Relaxed structures: TiTa5Ru6

Hydrostatic pressure was applied to TiTa5Ru6. The atoms and the lattice relaxed at each pressure.

TiTa5Ru6 (P2/m), unstable to distortion according to a learned potential, relaxed in PBEsol (SIESTA):
{"group": "P2/m", "cell": {"a": 5.389, "b": 4.334, "c": 7.91, "beta": 95.94}, "sites": [["Ru", "1a", 0, 0, 0], ["Ru", "1f", 0, 0.5, 0.5], ["Ru", "2m", 0.3559, 0, 0.6532], ["Ru", "2n", 0.2985, 0.5, 0.1907], ["Ta", "1d", 0.5, 0, 0], ["Ta", "2m", 0.138, 0, 0.3291], ["Ta", "2n", 0.2168, 0.5, 0.8466], ["Ti", "1h", 0.5, 0.5, 0.5]]}

TiTa5Ru6 (P2/m), at 3 GPa, relaxed in r2SCAN (VASP):
{"group": "P2/m", "cell": {"a": 5.391, "b": 4.347, "c": 7.921, "beta": 95.91}, "sites": [["Ru", "1a", 0, 0, 0], ["Ru", "1f", 0, 0.5, 0.5], ["Ru", "2m", 0.3555, 0, 0.6535], ["Ru", "2n", 0.298, 0.5, 0.1912], ["Ta", "1d", 0.5, 0, 0], ["Ta", "2m", 0.1385, 0, 0.3293], ["Ta", "2n", 0.2174, 0.5, 0.8471], ["Ti", "1h", 0.5, 0.5, 0.5]]}

TiTa5Ru6 (P2/m), at 3 GPa, relaxed in PBE (VASP):
{"group": "P2/m", "cell": {"a": 5.419, "b": 4.357, "c": 7.956, "beta": 96.0}, "sites": [["Ru", "1a", 0, 0, 0], ["Ru", "1f", 0, 0.5, 0.5], ["Ru", "2m", 0.356, 0, 0.6533], ["Ru", "2n", 0.2987, 0.5, 0.1907], ["Ta", "1d", 0.5, 0, 0], ["Ta", "2m", 0.1381, 0, 0.3293], ["Ta", "2n", 0.2163, 0.5, 0.8462], ["Ti", "1h", 0.5, 0.5, 0.5]]}

TiTa5Ru6 (P2/m), at 3 GPa, relaxed in PBEsol (SIESTA):
{"group": "P2/m", "cell": {"a": 5.372, "b": 4.317, "c": 7.881, "beta": 95.97}, "sites": [["Ru", "1a", 0, 0, 0], ["Ru", "1f", 0, 0.5, 0.5], ["Ru", "2m", 0.3561, 0, 0.6531], ["Ru", "2n", 0.2985, 0.5, 0.1907], ["Ta", "1d", 0.5, 0, 0], ["Ta", "2m", 0.1378, 0, 0.3291], ["Ta", "2n", 0.2168, 0.5, 0.8466], ["Ti", "1h", 0.5, 0.5, 0.5]]}

TiTa5Ru6 (P2/m), at 6 GPa, relaxed in r2SCAN (VASP):
{"group": "P2/m", "cell": {"a": 5.374, "b": 4.33, "c": 7.892, "beta": 95.91}, "sites": [["Ru", "1a", 0, 0, 0], ["Ru", "1f", 0, 0.5, 0.5], ["Ru", "2m", 0.3556, 0, 0.6535], ["Ru", "2n", 0.2982, 0.5, 0.1911], ["Ta", "1d", 0.5, 0, 0], ["Ta", "2m", 0.1384, 0, 0.3293], ["Ta", "2n", 0.2172, 0.5, 0.847], ["Ti", "1h", 0.5, 0.5, 0.5]]}

TiTa5Ru6 (P2/m), at 6 GPa, relaxed in PBE (VASP):
{"group": "P2/m", "cell": {"a": 5.401, "b": 4.34, "c": 7.926, "beta": 96.01}, "sites": [["Ru", "1a", 0, 0, 0], ["Ru", "1f", 0, 0.5, 0.5], ["Ru", "2m", 0.3561, 0, 0.6532], ["Ru", "2n", 0.2988, 0.5, 0.1906], ["Ta", "1d", 0.5, 0, 0], ["Ta", "2m", 0.138, 0, 0.3293], ["Ta", "2n", 0.2161, 0.5, 0.8462], ["Ti", "1h", 0.5, 0.5, 0.5]]}

TiTa5Ru6 (P2/m), at 6 GPa, relaxed in PBEsol (SIESTA):
{"group": "P2/m", "cell": {"a": 5.356, "b": 4.3, "c": 7.853, "beta": 95.99}, "sites": [["Ru", "1a", 0, 0, 0], ["Ru", "1f", 0, 0.5, 0.5], ["Ru", "2m", 0.3563, 0, 0.6531], ["Ru", "2n", 0.2986, 0.5, 0.1906], ["Ta", "1d", 0.5, 0, 0], ["Ta", "2m", 0.1377, 0, 0.3291], ["Ta", "2n", 0.2166, 0.5, 0.8465], ["Ti", "1h", 0.5, 0.5, 0.5]]}

TiTa5Ru6 (P2/m), at 12 GPa, relaxed in r2SCAN (VASP):
{"group": "P2/m", "cell": {"a": 5.342, "b": 4.299, "c": 7.838, "beta": 95.92}, "sites": [["Ru", "1a", 0, 0, 0], ["Ru", "1f", 0, 0.5, 0.5], ["Ru", "2m", 0.3558, 0, 0.6533], ["Ru", "2n", 0.2984, 0.5, 0.191], ["Ta", "1d", 0.5, 0, 0], ["Ta", "2m", 0.1382, 0, 0.3293], ["Ta", "2n", 0.2169, 0.5, 0.847], ["Ti", "1h", 0.5, 0.5, 0.5]]}

TiTa5Ru6 (P2/m), at 12 GPa, relaxed in PBE (VASP):
{"group": "P2/m", "cell": {"a": 5.367, "b": 4.307, "c": 7.87, "beta": 96.03}, "sites": [["Ru", "1a", 0, 0, 0], ["Ru", "1f", 0, 0.5, 0.5], ["Ru", "2m", 0.3564, 0, 0.6531], ["Ru", "2n", 0.2991, 0.5, 0.1905], ["Ta", "1d", 0.5, 0, 0], ["Ta", "2m", 0.1378, 0, 0.3293], ["Ta", "2n", 0.2157, 0.5, 0.8461], ["Ti", "1h", 0.5, 0.5, 0.5]]}

TiTa5Ru6 (P2/m), at 12 GPa, relaxed in PBEsol (SIESTA):
{"group": "P2/m", "cell": {"a": 5.324, "b": 4.271, "c": 7.803, "beta": 96.01}, "sites": [["Ru", "1a", 0, 0, 0], ["Ru", "1f", 0, 0.5, 0.5], ["Ru", "2m", 0.3564, 0, 0.653], ["Ru", "2n", 0.2989, 0.5, 0.1905], ["Ta", "1d", 0.5, 0, 0], ["Ta", "2m", 0.1375, 0, 0.3292], ["Ta", "2n", 0.2161, 0.5, 0.8464], ["Ti", "1h", 0.5, 0.5, 0.5]]}
